Orthorhombic InB2N2As from first principles

This crystal was built from AlB2N2As (Fmm2; itself made from BN by substitution) by replacing Al by In.

Method
VASP relaxed the cell in r2SCAN+rVV10, with PBE PAW potentials (B, N, As, In_d), a 520 eV cutoff, Gaussian smearing of 0.1 eV. That geometry also served for the hybrid HSE06 (VASP) and RPA@r2SCAN (VASP). A copy was also relaxed with rev-vdW-DF2 (VASP).

Computing times, on virtual CPUs of a shared AMD EPYC server
Method | k-points | One run
r2SCAN+rVV10 (VASP) | 11×11×11 | 4.6 min on 6 CPUs
rev-vdW-DF2 (VASP) | 11×11×11 | 3.8 min on 2 CPUs
LAK (VASP) | 11×11×11 | 10 min on 2 CPUs
TASK (VASP) | 11×11×11 | 10 min on 2 CPUs
HSE06 (VASP) | 4×4×4 | 8.3 min on 12 CPUs
RPA@r2SCAN (VASP) | n/a | 90 min on 16 CPUs
One run is the wall time to compute the 6-atom cell from scratch, at fixed geometry with those k-points, plus any analysis of its bands, orbitals and charges, which differs between methods. Semilocal runs correct the energies, forces and stresses of HSE06 (VASP) for a coarse k-mesh, and a single run's time leaves them out. The RPA's time for a cell covers about twenty starts of its program, on the primitive cell and several k-meshes, which count as one run.

A machine-learned potential finds that this structure, once disturbed, distorts and gains at least 135 meV per atom. The RPA's numerical error is about 5 meV per atom in a crystal with a clear gap and 15 in one without, or at times three times that, so it doesn't resolve smaller differences. The HSE06 k-mesh is coarse, which can put its gap about 0.05 eV off. The density of states is a broadened average over interpolated bands, and can be 20% or more from the value at the Fermi level itself.

Structure
The crystal is orthorhombic (Fmm2). Its primitive cell in extended XYZ format, in Å:
6
Lattice="0 5.0711 2.5426 3.1177 0 2.5426 3.1177 5.0711 0" pbc="T T T"
B 3.118 8.093 3.247
B 3.118 2.049 3.247
N 3.118 8.012 1.809
N 3.118 2.13 1.809
In 3.118 5.071 3.792
As 3.118 5.071 1.353

Properties
Property | Method and value
Band gap (eV) | r2SCAN+rVV10 gives 0.16, HSE06 gives 0.53, rev-vdW-DF2 gives 0.00
Formation energy (eV/atom) | r2SCAN+rVV10 gives −0.313, rev-vdW-DF2 gives −0.216, RPA@r2SCAN gives −0.168
Volume per atom (Å³) | r2SCAN+rVV10 gives 13.40, rev-vdW-DF2 gives 13.58
Density of states at E_F (states/eV per atom) | rev-vdW-DF2 gives 0.08